CsCdInP2 (C2/m)

The starting structure is a calculated one from the Alexandria database (agm005007070).

How was it computed?
Structure relaxed by r2SCAN in the program VASP. Also run on that structure: the hybrid HSE06 (VASP). Relaxed separately: PBEsol (VASP).

Computing times, on virtual CPUs of a shared Intel Xeon server
Method | k-points | One run
r2SCAN (VASP) | 8×8×4 | not given
r2SCAN (GPAW) | 8×8×4 | 10 min on 8 CPUs
PBEsol (VASP) | 8×8×4 | not given
r2SCAN+D3(BJ) (VASP) | 8×8×4 | not given
TASK (VASP) | 8×8×4 | not given
HSE06 (VASP) | 5×5×2 | not given
One run is the wall time to compute the 10-atom cell from scratch, at fixed geometry with those k-points, plus any analysis of its bands, orbitals and charges, which differs between methods.

The formation energy's elemental references include orthorhombic P.

Where are the atoms?
The crystal is monoclinic (C2/m). Its primitive cell in extended XYZ format, in Å:
10
Lattice="7.0218 -2.1756 0.0027 7.0218 2.1756 0.0027 -1.6248 0 10.1504" pbc="T T T"
P 0.353 0 8.098
P 12.066 0 2.058
P 4.33 0 5.699
P 8.089 0 4.457
Cd 1.607 0 5.767
Cd 10.812 0 4.389
In 5.834 0 3.252
In 6.584 0 6.904
Cs 1.945 0 1.6
Cs 10.474 0 8.556

What is known of its stability?
At 0 K, the machine-learned potential PET-MAD-S 1.6 finds no imaginary vibration in a supercell of 40 atoms.

What does the calculation predict?
Property | r2SCAN | HSE06 | PBEsol
Band gap (eV) | 0.91 | 1.25 | 0.61
Formation energy (eV/atom) | −0.396 | n/a | −0.269
Volume per atom (Å³) | 31.01 | n/a | 29.89
Harmonic-mean electron mass (m_e) | 0.183 | n/a | 0.158
Harmonic-mean hole mass (m_e) | 0.79 | n/a | 0.75

In r2SCAN the gap is nearly direct; the valence edge is mainly P p; the conduction edge is mainly In s and P s. TASK in the program VASP disagrees on the band gap, giving 1.58 eV.